Relaxed structures: BaVS3

Films of BaVS3 with (010) faces were cut to different thicknesses. Each has the bulk's composition, and bare surfaces. The in-plane lattice was held at the bulk's, and all atoms relaxed.

The (010) surface of BaVS3 (Cmc21), 5.7 Å film, spin-polarized, relaxed in PBEsol:
10
Lattice="6.6455 0 0 0 5.5017 0 0 0 16.8807" pbc="T T F"
S 0 2.672 6.535
Ba 3.323 2.777 6.895
S 1.634 0.044 7.424
S 5.012 0.044 7.424
V 0 4.101 8.195
V 0 1.35 8.685
S 1.634 2.795 9.457
S 5.012 2.795 9.457
Ba 3.323 0.026 9.986
S 0 5.423 10.346

The (010) surface of BaVS3 (Cmc21), 5.7 Å film, spin-polarized, relaxed in r2SCAN (doubtful):
10
Lattice="6.7898 0 0 0 5.776 0 0 0 16.8807" pbc="T T F"
S 0 3.073 6.097
Ba 3.395 2.665 6.801
S 1.592 0.112 7.622
S 5.198 0.112 7.622
V 0 4.158 7.904
V 0 1.27 8.977
S 1.592 3 9.259
S 5.198 3 9.259
Ba 3.395 5.553 10.08
S 0 0.185 10.784

The (010) surface of BaVS3 (Cmc21), 11.4 Å film, spin-polarized, relaxed in PBEsol:
20
Lattice="6.6455 0 0 0 5.5017 0 0 0 22.5786" pbc="T T F"
S 0 2.657 6.474
Ba 3.323 2.764 6.929
S 1.663 0.024 7.45
S 4.983 0.024 7.45
V 0 4.122 8.101
V 0 1.336 8.618
S 1.598 2.824 9.408
S 5.048 2.824 9.408
Ba 3.323 0.003 10.349
S 0 5.451 10.337
S 3.323 2.7 12.242
Ba 0 2.754 12.229
S 1.725 0.073 13.171
S 4.921 0.073 13.171
V 3.323 4.087 13.961
V 3.323 1.371 14.478
S 1.66 2.775 15.129
S 4.985 2.775 15.129
Ba 0 0.013 15.649
S 3.323 5.408 16.104

The (010) surface of BaVS3 (Cmc21), 11.4 Å film, spin-polarized, relaxed in r2SCAN (doubtful):
20
Lattice="6.7898 0 0 0 5.776 0 0 0 22.5786" pbc="T T F"
S 0 3.01 5.978
Ba 3.395 2.727 6.74
S 1.619 0.062 7.514
S 5.171 0.062 7.514
V 0 4.14 7.756
V 0 1.233 8.743
S 1.555 2.982 9.141
S 5.235 2.982 9.141
Ba 3.395 0.018 10.326
S 0 0.134 10.587
S 3.395 3.022 11.991
Ba 0 2.906 12.253
S 1.84 0.094 13.438
S 4.949 0.094 13.438
V 3.395 4.121 13.836
V 3.395 1.252 14.823
S 1.776 2.95 15.064
S 5.014 2.95 15.064
Ba 0 5.615 15.839
S 3.395 0.122 16.601

The (010) surface of BaVS3 (Cmc21), 17.1 Å film, spin-polarized, relaxed in PBEsol:
30
Lattice="6.6455 0 0 0 5.5017 0 0 0 28.2766" pbc="T T F"
S 0 2.66 6.471
Ba 3.323 2.767 6.929
S 1.663 0.03 7.451
S 4.983 0.03 7.451
V 0 4.124 8.093
V 0 1.338 8.627
S 1.593 2.83 9.407
S 5.053 2.83 9.407
Ba 3.323 0.001 10.349
S 0 5.453 10.337
S 3.323 2.68 12.2
Ba 0 2.754 12.275
S 1.686 0.04 13.187
S 4.959 0.04 13.187
V 3.323 4.091 13.893
V 3.323 1.34 14.384
S 1.686 2.791 15.09
S 4.959 2.791 15.09
Ba 0 0.003 16.001
S 3.323 5.43 16.077
S 0 2.702 17.94
Ba 3.323 2.752 17.927
S 1.593 0.079 18.869
S 5.053 0.079 18.869
V 0 4.089 19.65
V 0 1.373 20.184
S 1.663 2.78 20.826
S 4.983 2.78 20.826
Ba 3.323 0.016 21.348
S 0 5.411 21.806

The (010) surface of BaVS3 (Cmc21), 22.8 Å film, spin-polarized, relaxed in PBEsol:
40
Lattice="6.6455 0 0 0 5.5017 0 0 0 33.9745" pbc="T T F"
S 0 2.662 6.47
Ba 3.323 2.769 6.929
S 1.663 0.032 7.45
S 4.983 0.032 7.45
V 0 4.126 8.092
V 0 1.341 8.627
S 1.593 2.833 9.407
S 5.053 2.833 9.407
Ba 3.323 0.004 10.347
S 0 5.456 10.337
S 3.323 2.68 12.199
Ba 0 2.756 12.274
S 1.687 0.043 13.186
S 4.958 0.043 13.186
V 3.323 4.094 13.889
V 3.323 1.343 14.393
S 1.69 2.791 15.089
S 4.956 2.791 15.089
Ba 0 0 15.995
S 3.323 5.427 16.076
S 0 2.677 17.898
Ba 3.323 2.751 17.98
S 1.633 0.04 18.885
S 5.012 0.04 18.885
V 0 4.094 19.582
V 0 1.343 20.086
S 1.636 2.794 20.788
S 5.01 2.794 20.788
Ba 3.323 0.005 21.701
S 0 5.431 21.776
S 3.323 2.705 23.637
Ba 0 2.754 23.627
S 1.73 0.082 24.568
S 4.915 0.082 24.568
V 3.323 4.092 25.348
V 3.323 1.375 25.883
S 1.66 2.783 26.524
S 4.986 2.783 26.524
Ba 0 0.019 27.046
S 3.323 5.413 27.504
